Computed properties of LiFe2Si (Fm-3m)

This crystal was modelled from MnCo2Si (Fm-3m) by replacing Mn by Li, then replacing Co by Fe.

PBEsol: plane-wave DFT (VASP), gave the structure
HSE06: hybrid DFT (our DFT code), relaxed for itself
MACE-MPA-0: machine-learned potential, relaxed for itself
r2SCAN: meta-GGA DFT (our DFT code), relaxed for itself

Computing times, on virtual CPUs of a shared AMD EPYC server
Method | k-points | One run
PBEsol (VASP) | 11×11×11 | not given
r2SCAN (our DFT code) | 11×11×11 | 15 s on 1 CPU
mBEEF (VASP) | 11×11×11 | not given
HISS (our DFT code) | 9×9×9 | 35 s on 6 CPUs
HSE06 (our DFT code) | 9×9×9 | 27 s on 6 CPUs
RPA@PBEsol (VASP) | n/a | not given
MACE-MPA-0 | n/a | 1.3 s on 1 CPU
PBEsol+DMFT (w2dynamics) | 20×20×20 | not given
One run is the wall time to compute the 4-atom cell from scratch, at fixed geometry with those k-points, plus any analysis of its bands, orbitals and charges, which differs between methods. The RPA's time for a cell covers about twenty starts of its program, on the primitive cell and several k-meshes, which count as one run. DMFT's k-points and times are for primitive cells, which can have fewer atoms, and one run covers its bands and all the iterations of its loop.

HSE06 tends to make a metal's bands too wide and its moments too large, so a GGA is often nearer to measurement. The density of states is a broadened average over interpolated bands, and can be 20% or more from the value at the Fermi level itself. Bulk LiFe2Si was computed with parallel spins. At its relaxed geometry under PBEsol, the lower of two antiparallel starts ends about 25 meV per magnetic atom higher, and no other order was tried. A review of the runs doubts the highest phonon at Γ from HISS (our DFT code), as the run may have ended in a false, metastable or unconverged electronic or spin state.

Formation energy (eV/atom): PBEsol gives −0.208, MACE-MPA-0 gives −0.168
Spin moment per atom (μB): PBEsol gives 0.59, HSE06 gives 1.59, r2SCAN gives 1.37
Volume per atom (Å³): PBEsol gives 10.29, MACE-MPA-0 gives 10.83
Bulk modulus (GPa): PBEsol gives 174, MACE-MPA-0 gives 130
Density of states at E_F (states/eV per atom): PBEsol gives 1.24, HSE06 gives 0.32, r2SCAN gives 0.94
Shear modulus (GPa): PBEsol gives 67, MACE-MPA-0 gives 55
Highest phonon at Γ (cm⁻¹): PBEsol gives 543, MACE-MPA-0 gives 403

It has no band gap in PBEsol, and the states at the Fermi level are mainly Fe d. It has none in HISS or HSE06 either. mBEEF in the program VASP disagrees on the formation energy, giving −0.043 eV/atom. Dynamical mean-field theory (PBEsol+DMFT in w2dynamics; U = 6.6 eV and J = 0.82 eV on Fe d) describes the paramagnet at 600 K. Such results depend on U and J. The paramagnet is a Fermi liquid. It has a mass enhancement of 2.2 and unscreened d moments of up to 0.9 μB.

At 0 K, PBEsol finds no imaginary vibration at the zone centre, though r2SCAN finds it unstable against strain. The RPA's numerical error is about 5 meV per atom in a crystal with a clear gap and 15 in one without (40 in a magnetic metal), or at times three times that, so it doesn't resolve smaller differences. Its formation energies count from magnetic elements whose own energies can be 0.1 to 0.2 eV per atom off. In RPA@PBEsol (VASP), at the PBEsol geometry and so with some strain energy, this crystal's formation energy from the elements is −0.081 eV/atom.

The crystal is cubic (Fm-3m). Its primitive cell in POSCAR format:
LiFe2Si
1.0
0 2.7401 2.7401
2.7401 0 2.7401
2.7401 2.7401 0
Si Li Fe
1 1 2
Direct
0.5 0.5 0.5
0 0 0
0.25 0.25 0.25
0.75 0.75 0.75